Crystal record: SrPtAs2 (Cmcm)

This crystal was derived from BaPtAs2 (Cmcm) by replacing Ba by Sr.

How was it computed?
The geometry is from PBEsol (VASP, 520 eV cutoff) under symmetry constraints. Values from the machine-learned potential PET-OMat-S follow a separate relaxation.

Computing times, on virtual CPUs of a shared AMD EPYC server
Method | k-points | One run
PBEsol (VASP) | 8×8×8 | 77 s on 16 CPUs
r2SCAN (VASP) | 8×8×8 | 9.6 min on 4 CPUs
PET-OMat-S | n/a | under 1 s on 1 CPU
One run is the wall time to compute the 8-atom cell from scratch, at fixed geometry with those k-points, plus any analysis of its bands, orbitals and charges, which differs between methods.

The density of states is a broadened average over interpolated bands, and can be 20% or more from the value at the Fermi level itself.

Where are the atoms?
The crystal is orthorhombic (Cmcm). Its primitive cell in JSON:
{"lattice_angstrom": [[2.2222, -8.3428, 0.0], [2.2222, 8.3428, 0.0], [0.0, 0.0, 4.6622]], "species": ["As", "As", "As", "As", "Sr", "Sr", "Pt", "Pt"], "fractional": [[0.5343, 0.4657, 0.25], [0.4657, 0.5343, 0.75], [0.2546, 0.7454, 0.25], [0.7454, 0.2546, 0.75], [0.8943, 0.1057, 0.25], [0.1057, 0.8943, 0.75], [0.6833, 0.3167, 0.25], [0.3167, 0.6833, 0.75]]}

What does the calculation predict?
Method | Formation energy (eV/atom) | Volume per atom (Å³) | Bulk modulus (GPa) | Density of states at E_F (states/eV per atom)
PBEsol | −0.842 | 21.61 | n/a | 0.32
PET-OMat-S | −0.823 | 22.49 | 79 | n/a

It has no band gap in PBEsol, and the states at the Fermi level are mainly Pt d and As p.

What is known of its stability?
At 0 K, PET-OMat-S finds no imaginary vibration in a supercell of 64 atoms.